Computed properties of HgPb2Sn2Te5 (R3m)

This crystal was derived from MgPb2Sn2S5 (R3m; itself made from PbS by substitution) by replacing S by Te, then replacing Mg by Hg.

How was it computed?
The geometry is from PBEsol (VASP, 450 eV cutoff) under symmetry constraints. Values from the machine-learned potential SevenNet-0 and r2SCAN (VASP) follow a separate relaxation.

Computing times, on virtual CPUs of a shared Intel Xeon server
Method | k-points | One run
PBEsol (VASP) | 7×7×7 | 3.6 min on 2 CPUs
r2SCAN (VASP) | 7×7×7 | 2.4 min on 16 CPUs
TM (VASP) | 7×7×7 | 4.2 min on 6 CPUs
SevenNet-0 | n/a | under 1 s on 1 CPU
One run is the wall time to compute the 10-atom cell from scratch, at fixed geometry with those k-points, plus any analysis of its bands, orbitals and charges, which differs between methods.

A machine-learned potential finds that this structure, once disturbed, distorts and gains at least 13 meV per atom. The density of states is a broadened average over interpolated bands, and can be 20% or more from the value at the Fermi level itself.

What does the calculation predict?
Formation energy (eV/atom): PBEsol gives −0.262, SevenNet-0 gives −0.312, r2SCAN gives −0.305
Volume per atom (Å³): PBEsol gives 31.14, SevenNet-0 gives 33.08, r2SCAN gives 32.57
Density of states at E_F (states/eV per atom): PBEsol gives 0.26, r2SCAN gives 0.18

It has no band gap in PBEsol.

What is known of its stability?
At 0 K, SevenNet-0 finds a vibration that is very soft or unstable.

Where are the atoms?
The crystal is trigonal (R3m). Its primitive cell in extended XYZ format, in Å:
10
Lattice="2.2261 3.8557 0 -2.2261 3.8557 0 0 -2.5705 18.1377" pbc="T T T"
Hg 0 5.141 7.305
Te 0 5.141 1.809
Te 0 0 5.642
Te 0 2.57 8.984
Te 0 5.141 12.529
Te 0 0 16.366
Sn 0 0 0.046
Sn 0 0 10.719
Pb 0 2.57 3.767
Pb 0 2.57 14.453